Relaxed structures: W4Mo

In W4Mo, every Mo atom was replaced by Ti or Ag. Each began in the structure of W4Mo, and the atoms and the lattice relaxed within its symmetry.

W4Mo (I4/m), relaxed in PBE (VASP):
{"group": "I4/m", "cell": {"a": 7.114, "c": 3.18}, "sites": [["Mo", "2a", 0, 0, 0], ["W", "8h", 0.0998, 0.2998, 0.5]]}
